Relaxed structures: Ba3W2O9

In Ba3W2O9, one Ba atom in 6 was replaced by Ca, Cs or Lu. All runs used one cell of 28 atoms, in which the atoms and the lattice relaxed.

Ba3W2O9 (R-3c), relaxed in r2SCAN+D3(BJ)-ATM:
{"group": "R-3c", "cell": {"a": 10.127, "c": 13.929}, "sites": [["Ba", "18e", 0, 0.3294, 0.25], ["O", "18e", 0, 0.1455, 0.75], ["O", "36f", 0.0014, 0.1622, 0.4109], ["W", "12c", 0, 0, 0.1446]]}

Ca substituting for Ba in Ba3W2O9 (R-3c), 1 in 6, relaxed in HSE06 (doubtful: the result may have an error that comes from the set-up or the analysis):
28
Lattice="5.0552 3.0403 4.8083 -5.0552 3.0403 4.8083 0 -5.6998 4.5695" pbc="T T T"
W 0.003 0.058 2.074
O -1.399 0.095 3.547
O 0.786 1.356 3.498
O 0.786 -1.165 3.595
W 0.003 0.133 5.019
O 1.683 0.151 5.703
O -0.759 1.581 5.738
O -0.803 -4.265 5.82
Ba 1.799 -2.755 5.831
O -0.803 -1.245 5.842
Ba -3.465 0.129 5.841
Ba 1.591 3.102 6.06
O 4.296 1.65 6.164
O -3.373 3.079 6.199
O -4.307 -1.336 8.035
O 3.427 -2.86 8.096
Ba -1.632 -2.664 8.118
O 0.748 -1.133 8.436
Ba 3.423 0.195 8.353
O -1.628 0.39 8.375
O 0.922 1.65 8.359
Ca -2.217 3.135 8.355
O 0.922 4.62 8.351
W -0.006 0.347 9.164
O 1.469 0.286 10.64
O -0.731 1.544 10.616
O -0.731 -0.973 10.664
W -0.006 0.225 12.116

Ca substituting for Ba in Ba3W2O9 (R-3c), 1 in 6, relaxed in PBEsol (doubtful: the result may have an error that comes from the set-up or the analysis):
28
Lattice="5.004 2.933 4.6493 -5.004 2.933 4.6493 0 -5.7296 4.5646" pbc="T T T"
W 0.002 0.023 1.997
O 0.79 -1.238 3.479
O -1.409 0.034 3.466
O 0.79 1.306 3.452
W 0.002 0.046 4.934
O 1.697 0.038 5.615
Ba 1.744 -2.831 5.748
O -0.814 -1.36 5.726
O -0.77 1.484 5.692
O -0.814 -4.302 5.77
Ba -3.395 0.015 5.776
Ba 1.609 2.986 5.804
O 4.234 1.517 5.889
O -3.307 2.963 5.966
O 3.357 -2.977 8.002
Ba -1.632 -2.796 8.046
O -4.246 -1.45 7.973
Ba 3.372 0.068 8.1
O -1.647 0.248 8.143
O 0.926 1.521 8.137
Ca -2.158 2.967 8.115
O 0.926 4.414 8.093
O 0.758 -1.278 8.173
W -0.007 0.199 8.929
O -0.737 -1.168 10.391
O 1.473 0.102 10.397
O -0.737 1.372 10.404
W -0.007 0.006 11.866

Ca substituting for Ba in Ba3W2O9 (R-3c), 1 in 6, relaxed in r2SCAN (doubtful: the result may have an error that comes from the set-up or the analysis):
28
Lattice="5.0405 2.9653 4.6917 -5.0405 2.9653 4.6917 0 -5.7759 4.5957" pbc="T T T"
W 0.008 0.023 2.02
O 0.798 -1.232 3.509
O -1.402 0.039 3.495
O 0.798 1.31 3.48
W 0.008 0.054 4.969
O 1.698 0.051 5.653
O -0.767 1.486 5.726
O -0.803 -4.349 5.825
Ba 1.743 -2.849 5.793
O -0.803 -1.349 5.76
Ba -3.413 0.028 5.822
Ba 1.628 3.015 5.859
O 4.274 1.556 5.956
O -3.342 2.992 6.028
O -4.286 -1.474 8.019
O 3.394 -2.985 8.055
Ba -1.649 -2.797 8.115
Ba 3.391 0.064 8.161
O -1.647 0.252 8.221
O 0.91 1.537 8.212
Ca -2.16 3.004 8.186
O 0.91 4.471 8.16
O 0.755 -1.259 8.258
W -0.012 0.218 9.009
O -0.743 -1.155 10.487
O 1.467 0.116 10.484
O -0.743 1.387 10.481
W -0.012 0.015 11.96

Ca substituting for Ba in Ba3W2O9 (R-3c), 1 in 6, relaxed in r2SCAN+D3(BJ)-ATM (doubtful: the result may have an error that comes from the set-up or the analysis):
28
Lattice="5.0226 2.9413 4.654 -5.0226 2.9413 4.654 0 -5.7718 4.5858" pbc="T T T"
W 0.01 0.013 2.002
O 0.797 -1.243 3.48
O -1.402 0.028 3.473
O 0.797 1.299 3.467
W 0.01 0.042 4.945
O 1.699 0.032 5.627
O -0.801 -1.367 5.726
O -0.768 1.467 5.711
O -0.801 -4.35 5.806
Ba 1.725 -2.858 5.766
Ba -3.391 0.008 5.798
Ba 1.632 2.989 5.803
O 4.254 1.53 5.89
O -3.323 2.965 5.974
O 3.373 -2.999 8.023
O -4.267 -1.493 7.994
Ba -1.647 -2.817 8.085
Ba 3.375 0.042 8.102
Ca -2.129 2.969 8.127
O 0.901 4.424 8.099
O 0.756 -1.282 8.192
O -1.649 0.224 8.164
O 0.901 1.513 8.156
W -0.014 0.189 8.948
O -0.744 -1.189 10.418
O 1.465 0.083 10.42
O -0.744 1.355 10.423
W -0.014 -0.022 11.893

Cs substituting for Ba in Ba3W2O9 (R-3c), 1 in 6, spin-polarized, relaxed in HSE06:
28
Lattice="5.2027 3.0771 4.9639 -5.2027 3.0771 4.9639 0 -5.8062 4.7525" pbc="T T T"
W -0.035 0.143 2.161
O 0.545 1.316 3.586
O -1.725 0.087 3.67
O 0.545 -1.142 3.754
W -0.035 0.031 5.179
O -1.014 1.48 5.668
Ba -3.612 0.165 5.902
Ba 2.134 -2.816 6.046
O -0.932 -1.291 5.996
O -0.932 -4.341 6.097
O 1.48 0.158 6.074
O -3.722 3.093 6.231
Ba 1.591 3.086 6.402
O 4.189 1.771 6.636
O -4.288 -1.267 8.206
Ba -1.625 -2.64 8.279
O 3.691 -2.627 8.269
Cs -1.772 3.164 8.634
O 0.969 4.799 8.596
O 0.969 1.529 8.672
O -1.512 0.072 8.788
Ba 3.578 0.085 8.777
O 0.914 -1.288 8.85
W 0.126 0.188 9.534
O -0.614 1.511 10.926
O 1.574 0.261 11.01
O -0.614 -0.989 11.095
W 0.126 0.334 12.487

Cs substituting for Ba in Ba3W2O9 (R-3c), 1 in 6, spin-polarized, relaxed in PBEsol:
28
Lattice="5.1273 3.0041 4.7608 -5.1273 3.0041 4.7608 0 -5.7882 4.6277" pbc="T T T"
W -0.052 0.066 2.043
O -1.588 0.055 3.537
O 0.601 1.311 3.503
O 0.601 -1.201 3.571
W -0.052 0.044 5.031
Ba -3.504 0.12 5.746
O -0.882 1.509 5.696
O -0.943 -1.339 5.8
O -0.943 -4.34 5.902
Ba 1.923 -2.839 5.851
O 1.53 0.035 5.878
O -3.597 3.079 5.958
O 4.245 1.605 6.14
Ba 1.623 2.994 6.089
O -4.248 -1.306 8.042
Ba -1.656 -2.778 8.095
O 3.557 -2.689 8.081
O 0.955 1.471 8.333
Cs -1.733 3.059 8.298
O 0.955 4.647 8.263
O 0.88 -1.368 8.421
O -1.57 0.015 8.382
Ba 3.471 0.104 8.368
W 0.072 0.095 9.129
O 1.553 0.165 10.612
O -0.635 1.413 10.566
O -0.635 -1.083 10.658
W 0.072 0.235 12.095

Cs substituting for Ba in Ba3W2O9 (R-3c), 1 in 6, spin-polarized, relaxed in r2SCAN:
28
Lattice="5.1581 2.9354 4.6992 -5.1581 2.9354 4.6992 0 -5.9951 4.7819" pbc="T T T"
W 0.005 0.141 2.059
O -1.629 -0.031 3.545
O 0.64 1.231 3.51
O 0.64 -1.293 3.58
W 0.005 -0.203 5.032
O -1.001 1.249 5.541
O -0.873 -1.546 5.831
Ba 1.964 -3.029 5.936
Ba -3.509 -0.061 5.896
O 1.531 -0.061 5.93
O -3.627 2.934 5.86
Ba 1.649 2.934 5.894
O -0.873 -4.511 6.041
O 4.157 1.625 6.248
O -4.283 -1.571 8.149
O 0.939 4.528 8.128
Ba -1.694 -2.976 8.249
O 3.592 -2.949 8.184
Cs -1.685 2.904 8.244
Ba 3.464 -0.145 8.322
O 0.875 -1.551 8.422
O -1.566 -0.173 8.387
O 0.939 1.281 8.361
W 0.073 -0.087 9.157
O 1.538 -0.093 10.635
O -0.672 1.172 10.614
O -0.672 -1.358 10.656
W 0.073 -0.099 12.113

Cs substituting for Ba in Ba3W2O9 (R-3c), 1 in 6, spin-polarized, relaxed in r2SCAN+D3(BJ)-ATM:
28
Lattice="5.1358 2.9187 4.6643 -5.1358 2.9187 4.6643 0 -5.9898 4.7647" pbc="T T T"
W 0.009 0.137 2.039
O -1.62 -0.038 3.523
O 0.645 1.225 3.493
O 0.645 -1.301 3.554
W 0.009 -0.213 5.007
O -0.997 1.235 5.522
O -0.865 -1.56 5.802
O -3.599 2.912 5.809
Ba 1.648 2.914 5.837
Ba 1.935 -3.033 5.906
Ba -3.488 -0.072 5.874
O 1.537 -0.07 5.902
O -0.865 -4.506 6.009
O 4.139 1.608 6.189
O -4.266 -1.583 8.121
O 0.935 4.495 8.073
Ba -1.694 -2.987 8.218
O 3.567 -2.964 8.153
Cs -1.671 2.881 8.188
O -1.569 -0.184 8.322
Ba 3.442 -0.16 8.258
O 0.935 1.266 8.302
O 0.869 -1.564 8.354
W 0.068 -0.103 9.094
O -0.676 -1.38 10.586
O 1.534 -0.114 10.57
O -0.676 1.151 10.554
W 0.068 -0.126 12.046

Lu substituting for Ba in Ba3W2O9 (R-3c), 1 in 6, spin-polarized, relaxed in HSE06 (doubtful: the result may have an error that comes from the set-up or the analysis):
28
Lattice="5.0979 3.0321 4.8715 -5.0979 3.0321 4.8715 0 -5.6117 4.5868" pbc="T T T"
W -0.054 0.114 2.095
O 0.777 1.394 3.491
O -1.359 0.113 3.582
O 0.777 -1.167 3.674
W -0.054 0.112 5.07
O 1.759 0.205 5.619
O -0.934 -4.219 5.768
O -0.71 1.63 5.825
Ba 1.833 -2.693 5.876
Ba -3.515 0.224 5.95
O -0.934 -1.166 5.984
Ba 1.583 3.034 6.087
O 4.388 1.628 6.211
O -3.338 3.053 6.417
O 3.499 -3.291 8.085
Ba -1.633 -2.634 8.232
O -4.418 -1.401 8.234
O 1.082 4.549 8.324
O 0.68 -0.953 8.39
Ba 3.465 0.281 8.391
O -1.599 0.937 8.538
Lu -2.42 3.145 8.454
O 1.082 1.741 8.584
W 0.02 0.471 9.278
O -0.716 -0.9 10.594
O 1.437 0.339 10.747
O -0.716 1.578 10.901
W 0.02 0.208 12.217

Lu substituting for Ba in Ba3W2O9 (R-3c), 1 in 6, spin-polarized, relaxed in PBEsol (doubtful: the result may have an error that comes from the set-up or the analysis):
28
Lattice="5.035 2.9165 4.6738 -5.035 2.9165 4.6738 0 -5.668 4.5687" pbc="T T T"
W -0.039 0.049 1.999
O 0.783 1.32 3.438
O 0.783 -1.238 3.52
O -1.376 0.041 3.479
W -0.039 0.034 4.959
O 1.761 0.073 5.514
O -0.898 -4.272 5.715
O -0.744 1.517 5.72
Ba 1.766 -2.793 5.763
O -0.898 -1.313 5.812
Ba -3.435 0.056 5.83
Ba 1.6 2.943 5.802
O 4.291 1.482 5.912
O -3.274 2.926 6.118
O 3.407 -3.405 7.974
Ba -1.649 -2.771 8.098
O -4.313 -1.511 8.095
O 0.722 -1.158 8.105
Ba 3.385 0.102 8.103
O 1.057 4.346 8.059
O -1.628 0.736 8.227
O 1.057 1.57 8.246
Lu -2.329 2.958 8.153
W 0.011 0.281 8.983
O -0.736 -1.137 10.29
O 1.459 0.124 10.437
O -0.736 1.385 10.585
W 0.011 -0.034 11.891

Lu substituting for Ba in Ba3W2O9 (R-3c), 1 in 6, spin-polarized, relaxed in r2SCAN (doubtful: the result may have an error that comes from the set-up or the analysis):
28
Lattice="5.0801 2.9513 4.737 -5.0801 2.9513 4.737 0 -5.6874 4.6004" pbc="T T T"
W -0.039 0.065 2.029
O -1.362 0.054 3.519
O 0.795 1.337 3.468
O 0.795 -1.229 3.569
W -0.039 0.042 5.008
O 1.782 0.1 5.556
O -0.917 -4.294 5.762
Ba 1.759 -2.79 5.819
O -0.727 1.532 5.791
O -0.917 -1.286 5.876
Ba -3.451 0.099 5.909
Ba 1.629 2.96 5.865
O 4.354 1.527 5.983
O -3.298 2.959 6.218
O 3.45 -3.38 8.033
O 1.052 4.402 8.13
Ba -1.659 -2.762 8.188
O -4.381 -1.52 8.168
O 0.699 -1.109 8.207
Ba 3.421 0.134 8.187
O -1.63 0.752 8.342
Lu -2.372 3.005 8.256
O 1.052 1.608 8.381
W 0.008 0.325 9.089
O -0.729 -1.088 10.407
O 1.447 0.161 10.556
O -0.729 1.41 10.705
W 0.008 -0.003 12.023

Lu substituting for Ba in Ba3W2O9 (R-3c), 1 in 6, spin-polarized, relaxed in r2SCAN+D3(BJ)-ATM (doubtful: the result may have an error that comes from the set-up or the analysis):
28
Lattice="5.0618 2.9286 4.6938 -5.0618 2.9286 4.6938 0 -5.6837 4.5835" pbc="T T T"
W -0.036 0.056 2.006
O 0.795 1.325 3.448
O 0.795 -1.238 3.537
O -1.362 0.043 3.493
W -0.036 0.031 4.979
O 1.784 0.085 5.526
O -0.915 -4.295 5.733
Ba 1.738 -2.798 5.785
O -0.915 -1.302 5.836
O -0.724 1.515 5.769
Ba 1.635 2.939 5.802
Ba -3.426 0.077 5.878
O 4.337 1.501 5.91
O -3.278 2.93 6.153
O 3.426 -3.376 7.993
Ba -1.661 -2.776 8.148
O -4.357 -1.532 8.127
O 0.705 -1.137 8.136
Ba 3.401 0.108 8.115
O 1.039 4.361 8.068
Lu -2.346 2.972 8.187
O -1.635 0.707 8.27
O 1.039 1.583 8.306
W 0.005 0.295 9.015
O -0.73 -1.12 10.333
O 1.446 0.13 10.478
O -0.73 1.38 10.624
W 0.005 -0.035 11.942
